Relaxed structures: SiO2

One point defect at a time was put into SiO2: Si vacancy; Cu interstitial. The perfect cell has 36 atoms. Its lattice was held, and the atoms relaxed.

A neutral Si vacancy in SiO2 (C2221), 36-atom cell, spin-polarized, relaxed in PBE:
35
Lattice="0 0 8.3973 7.5629 4.4489 0 -7.5629 4.4489 0" pbc="T T T"
O 1.279 7.025 0.024
O -1.06 2.289 0.056
O 0.562 4.43 0.164
O 3.735 2.299 0.362
O -4.197 4.352 0.539
Si 5.253 5.798 0.509
Si 0.156 5.964 0.536
O -5.733 5.379 1.849
O 5.183 5.744 2.13
O 0.073 6.099 2.149
Si 2.238 1.464 3.39
Si 4.889 5.948 3.716
O -3.836 6.476 3.749
O 1.175 2.628 3.809
Si -0.133 6.055 3.756
O -3.844 2.603 3.966
O -1.305 7.11 4.135
O -0.574 4.556 4.216
O -5.609 4.572 4.27
O 4.409 4.534 4.366
O -1.326 2.008 4.469
Si 4.743 2.962 4.625
O 1.215 6.484 4.572
Si -0.119 3.07 4.695
Si -5.144 3.111 4.805
O -2.924 7.121 6.233
O 0.254 3.118 6.276
O -4.794 3.318 6.384
Si -2.54 7.233 7.813
Si 0.316 2.967 7.896
Si -4.805 3.095 7.996
O 1.566 1.909 8.213
O -1.258 6.289 8.179
O 5.417 4.309 8.26
O 3.854 6.376 8.318
